Relaxed structures: InGa4Te7

In InGa4Te7, one Ga atom in 8 (site 2 of 2) was replaced by Si or Cd. All runs used one cell of 24 atoms, in which the atoms and the lattice relaxed.

InGa4Te7 (Pmn21), relaxed in r2SCAN+rVV10 (our DFT code):
{"group": "Pmn2_1", "cell": {"a": 17.015, "b": 6.931, "c": 6.788}, "sites": [["Ga", "4b", 0.1228, 0.6472, 0.1737], ["Ga", "4b", 0.2485, 0.8399, 0.6818], ["In", "2a", 0, 0.073, 0.9914], ["Te", "2a", 0, 0.8152, 0.3389], ["Te", "4b", 0.1129, 0.7083, 0.7959], ["Te", "4b", 0.1166, 0.2919, 0.297], ["Te", "4b", 0.2418, 0.2063, 0.7916]]}

InGa4Te7 (Pmn21), relaxed in HSE06 (our DFT code):
{"group": "Pmn2_1", "cell": {"a": 17.029, "b": 7.073, "c": 6.895}, "sites": [["Ga", "4b", 0.1229, 0.6479, 0.1711], ["Ga", "4b", 0.2484, 0.8415, 0.6807], ["In", "2a", 0, 0.0694, 0.0039], ["Te", "2a", 0, 0.8089, 0.3379], ["Te", "4b", 0.1124, 0.7188, 0.8002], ["Te", "4b", 0.1168, 0.2961, 0.2884], ["Te", "4b", 0.2439, 0.2011, 0.7939]]}

InGa4Te7 (Pmn21), relaxed in LDA (CP2K):
{"group": "Pmn2_1", "cell": {"a": 16.736, "b": 6.833, "c": 6.692}, "sites": [["Ga", "4b", 0.1238, 0.6433, 0.176], ["Ga", "4b", 0.2483, 0.8435, 0.679], ["In", "2a", 0, 0.066, 0.988], ["Te", "2a", 0, 0.8152, 0.3455], ["Te", "4b", 0.1119, 0.7033, 0.7937], ["Te", "4b", 0.1155, 0.2851, 0.3018], ["Te", "4b", 0.2375, 0.2128, 0.7879]]}

Si substituting for Ga (site 2 of 2) in InGa4Te7 (Pmn21), 1 in 8, relaxed in r2SCAN (our DFT code):
24
Lattice="-0.0128 0.0184 -6.8413 -0.0005 -7.0756 0.0189 -16.9862 -0.0011 -0.0305" pbc="T T T"
In -0.217 -0.761 -6.826
Te -10.601 -4.848 -5.561
Te -8.507 -1.199 -5.635
Te -6.522 -4.931 -5.459
Te -12.883 -1.204 -5.457
Te -1.941 -4.917 -5.426
Te -14.909 -4.815 -5.424
Te -4.124 -1.358 -5.448
Ga -4.243 -5.874 -4.685
Si -12.734 -5.815 -4.735
Ga -6.404 -2.466 -4.626
Ga -10.604 -2.388 -4.595
In -8.303 -6.605 -2.977
Te -16.97 -5.831 -2.251
Te -12.593 -5.677 -2.133
Te -2.041 -2.193 -2.134
Te -15.02 -2.15 -2.069
Te -4.371 -5.708 -2.007
Te -10.479 -2.182 -2.011
Te -6.537 -2.183 -2.03
Ga -12.744 -1.168 -1.346
Ga -4.276 -1.177 -1.269
Ga -14.882 -4.608 -1.215
Ga -2.099 -4.63 -1.16

Si substituting for Ga (site 2 of 2) in InGa4Te7 (Pmn21), 1 in 8, relaxed in PBEsol (VASP):
24
Lattice="-0.0118 0.0086 -6.6942 0.0051 -6.9156 0.0088 -16.4397 0.0123 -0.0283" pbc="T T T"
In -0.202 -0.686 -6.491
Te -8.228 -1.144 -5.628
Te -10.189 -4.833 -5.511
Te -6.343 -4.868 -5.435
Te -14.483 -4.656 -5.28
Te -1.828 -4.648 -5.272
Te -3.827 -1.375 -5.294
Te -12.62 -1.278 -5.297
Si -12.331 -5.731 -4.616
Ga -4.074 -5.745 -4.563
Ga -6.159 -2.425 -4.554
Ga -10.285 -2.384 -4.53
In -8.045 -6.52 -2.957
Te -0.009 -5.777 -2.241
Te -1.909 -2.061 -2.164
Te -14.601 -2.034 -2.088
Te -12.053 -5.484 -2.042
Te -6.362 -2.23 -1.952
Te -4.388 -5.498 -1.925
Te -10.071 -2.174 -1.946
Ga -12.333 -1.119 -1.295
Ga -14.403 -4.478 -1.221
Ga -2.052 -4.475 -1.161
Ga -4.129 -1.119 -1.23

Si substituting for Ga (site 2 of 2) in InGa4Te7 (Pmn21), 1 in 8, relaxed in r2SCAN+rVV10 (our DFT code):
24
Lattice="-0.014 0.0104 -6.7562 -0.0044 -6.9843 0.0106 -16.6801 -0.0105 -0.0336" pbc="T T T"
In -0.199 -0.772 -6.633
Te -8.359 -1.151 -5.603
Te -10.38 -4.831 -5.548
Te -6.439 -4.883 -5.437
Te -14.67 -4.721 -5.353
Te -3.983 -1.358 -5.364
Te -12.725 -1.238 -5.381
Te -1.89 -4.775 -5.343
Si -12.512 -5.762 -4.686
Ga -4.164 -5.79 -4.625
Ga -10.426 -2.388 -4.565
Ga -6.281 -2.437 -4.583
In -8.176 -6.55 -2.919
Te -16.677 -5.824 -2.246
Te -12.306 -5.6 -2.101
Te -14.776 -2.121 -2.098
Te -1.97 -2.136 -2.149
Te -4.367 -5.604 -1.968
Te -10.257 -2.208 -1.985
Te -6.44 -2.209 -1.987
Ga -12.514 -1.171 -1.333
Ga -4.193 -1.159 -1.252
Ga -14.618 -4.561 -1.225
Ga -2.069 -4.555 -1.161

Si substituting for Ga (site 2 of 2) in InGa4Te7 (Pmn21), 1 in 8, relaxed in HSE06 (our DFT code):
24
Lattice="-0.0131 0.0902 -6.8539 -0.019 -7.1 0.0932 -16.8279 -0.0452 -0.0316" pbc="T T T"
Te -8.434 -1.148 -5.608
Te -6.461 -4.912 -5.468
Te -10.528 -4.836 -5.533
Te -4.089 -1.356 -5.459
Te -1.871 -5.023 -5.427
Te -14.823 -4.862 -5.365
Te -12.753 -1.175 -5.434
Si -12.625 -5.825 -4.661
Ga -4.229 -5.903 -4.646
Ga -6.375 -2.457 -4.604
Ga -10.479 -2.371 -4.559
In -8.319 -6.455 -2.857
Te -16.787 -5.849 -2.261
Te -12.457 -5.72 -2.067
Te -2.014 -2.203 -2.084
Te -4.342 -5.737 -1.969
Te -14.904 -2.174 -1.967
Te -10.345 -2.226 -1.972
Te -6.538 -2.161 -2.02
Ga -12.591 -1.194 -1.313
Ga -4.286 -1.185 -1.261
Ga -2.088 -4.65 -1.135
Ga -14.723 -4.642 -1.134
In -0.257 -0.633 -0.106

Si substituting for Ga (site 2 of 2) in InGa4Te7 (Pmn21), 1 in 8, relaxed in LDA (CP2K):
24
Lattice="-0.0132 -0.0006 -6.6642 -0.0055 -6.8836 -0.0007 -16.3019 -0.0133 -0.0319" pbc="T T T"
In -0.175 -0.762 -6.515
Te -8.179 -1.147 -5.591
Te -10.116 -4.82 -5.514
Te -6.309 -4.86 -5.4
Te -1.816 -4.661 -5.252
Te -14.344 -4.583 -5.261
Te -3.794 -1.385 -5.267
Te -12.561 -1.283 -5.278
Si -12.236 -5.719 -4.607
Ga -4.052 -5.74 -4.539
Ga -10.234 -2.391 -4.522
Ga -6.114 -2.425 -4.536
In -8.018 -6.5 -2.951
Te -16.3 -5.765 -2.256
Te -1.903 -2.068 -2.16
Te -14.463 -2.068 -2.119
Te -11.926 -5.486 -2.042
Te -10.004 -2.215 -1.951
Te -4.363 -5.478 -1.918
Te -6.316 -2.215 -1.949
Ga -12.232 -1.13 -1.283
Ga -14.26 -4.486 -1.219
Ga -2.04 -4.469 -1.153
Ga -4.099 -1.115 -1.214

Cd substituting for Ga (site 2 of 2) in InGa4Te7 (Pmn21), 1 in 8, spin-polarized, relaxed in r2SCAN (our DFT code):
24
Lattice="0.0157 -0.1347 -6.9871 0.0439 -7.0038 -0.1356 -17.4245 0.1094 0.0394" pbc="T T T"
Te -8.648 -1.486 -5.93
Te -15.658 -5.286 -5.741
Te -2.039 -4.986 -5.639
Te -13.063 -1.763 -5.637
Te -4.268 -1.471 -5.557
Te -10.55 -5.101 -5.365
Te -6.678 -5.048 -5.414
Cd -13.156 -6.059 -4.773
Ga -4.284 -5.923 -4.839
Ga -10.761 -2.591 -4.72
Ga -6.529 -2.53 -4.709
In -8.698 -6.745 -3.825
Te -0.023 -5.555 -2.462
Te -4.381 -5.504 -2.164
Te -10.603 -1.758 -2.216
Te -6.769 -1.776 -2.199
Te -15.247 -1.947 -2.077
Te -12.954 -5.409 -1.975
Te -2.114 -1.998 -2.048
Ga -2.115 -4.485 -1.218
Ga -15.293 -4.442 -1.213
Ga -12.97 -0.961 -1.218
Ga -4.386 -1.017 -1.247
In -17.198 -0.457 -0.164

Cd substituting for Ga (site 2 of 2) in InGa4Te7 (Pmn21), 1 in 8, spin-polarized, relaxed in PBEsol (VASP):
24
Lattice="0.0127 -0.0236 -6.7977 0.0179 -6.8361 -0.0239 -17.2266 0.0428 0.0308" pbc="T T T"
Te -8.58 -1.422 -5.824
Te -15.472 -4.923 -5.453
Te -1.935 -4.985 -5.431
Te -13.038 -1.731 -5.431
Te -4.162 -1.521 -5.353
Te -10.44 -5.029 -5.273
Te -6.634 -5.002 -5.303
Ga -4.263 -5.806 -4.617
Ga -10.685 -2.536 -4.609
Ga -6.493 -2.498 -4.591
Cd -13.011 -5.877 -4.536
In -8.652 -6.574 -3.522
Te 0.012 -5.382 -2.425
Te -10.512 -1.804 -2.083
Te -6.704 -1.788 -2.068
Te -4.409 -5.291 -1.982
Te -15.187 -1.792 -1.994
Te -1.991 -1.836 -1.921
Te -12.725 -5.207 -1.786
Ga -2.076 -4.336 -1.167
Ga -4.339 -0.988 -1.186
Ga -12.857 -0.938 -1.164
Ga -15.098 -4.269 -1.144
In -17.11 -0.258 -0.049

Cd substituting for Ga (site 2 of 2) in InGa4Te7 (Pmn21), 1 in 8, spin-polarized, relaxed in r2SCAN+rVV10 (our DFT code):
24
Lattice="0.0158 -0.1305 -6.8633 0.0364 -6.8925 -0.1312 -17.2552 0.0899 0.0399" pbc="T T T"
Te -8.576 -1.465 -5.862
Te -15.507 -5.093 -5.595
Te -1.982 -4.933 -5.535
Te -13.004 -1.773 -5.514
Te -6.625 -5.031 -5.389
Te -4.177 -1.511 -5.439
Te -10.436 -5.075 -5.319
Ga -4.241 -5.853 -4.758
Cd -13.035 -5.964 -4.67
Ga -10.679 -2.584 -4.66
Ga -6.47 -2.535 -4.661
In -8.616 -6.68 -3.701
Te -0.007 -5.497 -2.435
Te -4.386 -5.38 -2.11
Te -15.152 -1.857 -2.077
Te -2.057 -1.923 -2.052
Te -10.517 -1.805 -2.148
Te -6.706 -1.821 -2.142
Te -12.772 -5.273 -1.899
Ga -2.085 -4.396 -1.227
Ga -15.138 -4.333 -1.208
Ga -4.336 -1.007 -1.226
Ga -12.868 -0.942 -1.197
In -17.067 -0.418 -0.031

Cd substituting for Ga (site 2 of 2) in InGa4Te7 (Pmn21), 1 in 8, spin-polarized, relaxed in HISS (our DFT code):
24
Lattice="0.0083 -0.1522 -6.9855 0.0397 -7.0116 -0.153 -17.1489 0.1014 0.022" pbc="T T T"
Te -8.51 -1.498 -5.921
Te -15.455 -5.334 -5.791
Te -1.998 -4.98 -5.671
Te -12.859 -1.759 -5.645
Te -4.201 -1.464 -5.573
Te -10.394 -5.103 -5.36
Te -6.582 -5.053 -5.388
Ga -4.204 -5.948 -4.853
Cd -12.98 -6.08 -4.795
Ga -10.594 -2.608 -4.717
Ga -6.42 -2.544 -4.701
In -8.574 -6.756 -3.886
Te -0.029 -5.595 -2.472
Te -4.301 -5.55 -2.192
Te -10.416 -1.734 -2.247
Te -6.681 -1.743 -2.23
Te -15.019 -1.985 -2.074
Te -2.076 -2.034 -2.073
Te -12.769 -5.464 -2.01
Ga -4.308 -1.031 -1.252
Ga -15.066 -4.47 -1.24
Ga -2.081 -4.5 -1.242
Ga -12.768 -0.982 -1.219
In -16.93 -0.475 -0.198

Cd substituting for Ga (site 2 of 2) in InGa4Te7 (Pmn21), 1 in 8, spin-polarized, relaxed in HSE06 (our DFT code):
24
Lattice="0.0097 -0.149 -7.0297 0.0341 -7.0496 -0.1499 -17.2429 0.0872 0.0259" pbc="T T T"
Te -8.562 -1.508 -5.965
Te -15.537 -5.36 -5.816
Te -1.993 -5.048 -5.707
Te -12.942 -1.776 -5.676
Te -4.22 -1.484 -5.604
Te -10.449 -5.137 -5.393
Te -6.628 -5.086 -5.424
Ga -4.233 -5.984 -4.883
Cd -13.046 -6.122 -4.82
Ga -10.658 -2.623 -4.742
Ga -6.462 -2.559 -4.729
In -8.627 -6.807 -3.893
Te -0.028 -5.615 -2.5
Te -10.472 -1.758 -2.252
Te -4.338 -5.572 -2.203
Te -6.725 -1.755 -2.237
Te -15.107 -2.006 -2.087
Te -2.08 -2.04 -2.069
Te -12.833 -5.501 -2.02
Ga -4.333 -1.031 -1.258
Ga -15.148 -4.507 -1.242
Ga -2.093 -4.531 -1.245
Ga -12.845 -0.996 -1.225
In -17.035 -0.473 -0.187
